Relaxed structures: Ti2CrIr

Films of Ti2CrIr with (110) faces were cut to different thicknesses. Each has the bulk's composition, and bare surfaces. The in-plane lattice was held at the bulk's, and all atoms relaxed.

The (110) surface of Ti2CrIr (Fm-3m), 4.3 Å film, spin-polarized, relaxed in r2SCAN:
8
Lattice="4.3372 0 0 0 6.1338 0 0 0 15.1429" pbc="T T F"
Ti 0 1.461 6.389
Cr 2.169 3.067 6.438
Ti 0 4.673 6.389
Ir 2.169 0 6.802
Ir 0 3.067 8.341
Cr 0 0 8.705
Ti 2.169 1.606 8.753
Ti 2.169 4.527 8.753

The (110) surface of Ti2CrIr (Fm-3m), 4.3 Å film, spin-polarized, relaxed in PBEsol:
8
Lattice="4.2857 0 0 0 6.061 0 0 0 15.1429" pbc="T T F"
Ti 0 1.491 6.435
Ti 0 4.57 6.435
Cr 2.143 3.03 6.581
Ir 2.143 0 6.725
Ir 0 3.03 8.418
Cr 0 0 8.562
Ti 2.143 1.54 8.708
Ti 2.143 4.521 8.708

The (110) surface of Ti2CrIr (Fm-3m), 6.4 Å film, spin-polarized, relaxed in r2SCAN:
12
Lattice="4.3372 0 0 0 6.1338 0 0 0 17.2857" pbc="T T F"
Ti 0 1.445 6.432
Cr 2.169 3.067 6.43
Ti 0 4.689 6.432
Ir 2.169 0 6.647
Cr 0 0 8.643
Ti 2.169 1.54 8.643
Ir 0 3.067 8.643
Ti 2.169 4.594 8.643
Ir 2.169 0 10.639
Ti 0 1.445 10.853
Cr 2.169 3.067 10.856
Ti 0 4.689 10.853

The (110) surface of Ti2CrIr (Fm-3m), 6.4 Å film, spin-polarized, relaxed in PBEsol:
12
Lattice="4.2857 0 0 0 6.061 0 0 0 17.2857" pbc="T T F"
Ti 0 1.463 6.492
Cr 2.143 3.03 6.526
Ti 0 4.598 6.492
Ir 2.143 0 6.628
Cr 0 0 8.643
Ti 2.143 1.505 8.643
Ir 0 3.03 8.643
Ti 2.143 4.556 8.643
Ir 2.143 0 10.658
Ti 0 1.463 10.793
Cr 2.143 3.03 10.76
Ti 0 4.598 10.793

The (110) surface of Ti2CrIr (Fm-3m), 8.6 Å film, spin-polarized, relaxed in r2SCAN:
16
Lattice="4.3372 0 0 0 6.1338 0 0 0 19.4286" pbc="T T F"
Ti 0 1.442 6.414
Cr 2.169 3.067 6.448
Ti 0 4.692 6.414
Ir 2.169 0 6.646
Cr 0 0 8.629
Ir 0 3.067 8.574
Ti 2.169 1.531 8.659
Ti 2.169 4.603 8.659
Ti 0 1.536 10.769
Cr 2.169 3.067 10.8
Ti 0 4.597 10.769
Ir 2.169 0 10.855
Ir 0 3.067 12.782
Cr 0 0 12.98
Ti 2.169 1.625 13.014
Ti 2.169 4.509 13.014

The (110) surface of Ti2CrIr (Fm-3m), 8.6 Å film, spin-polarized, relaxed in PBEsol:
16
Lattice="4.2857 0 0 0 6.061 0 0 0 19.4286" pbc="T T F"
Ti 0 1.445 6.492
Cr 2.143 3.03 6.504
Ti 0 4.616 6.492
Ir 2.143 0 6.635
Cr 0 0 8.641
Ir 0 3.03 8.599
Ti 2.143 1.509 8.671
Ti 2.143 4.552 8.671
Ir 2.143 0 10.83
Ti 0 1.522 10.758
Cr 2.143 3.03 10.787
Ti 0 4.539 10.758
Ir 0 3.03 12.794
Cr 0 0 12.925
Ti 2.143 1.585 12.937
Ti 2.143 4.476 12.937
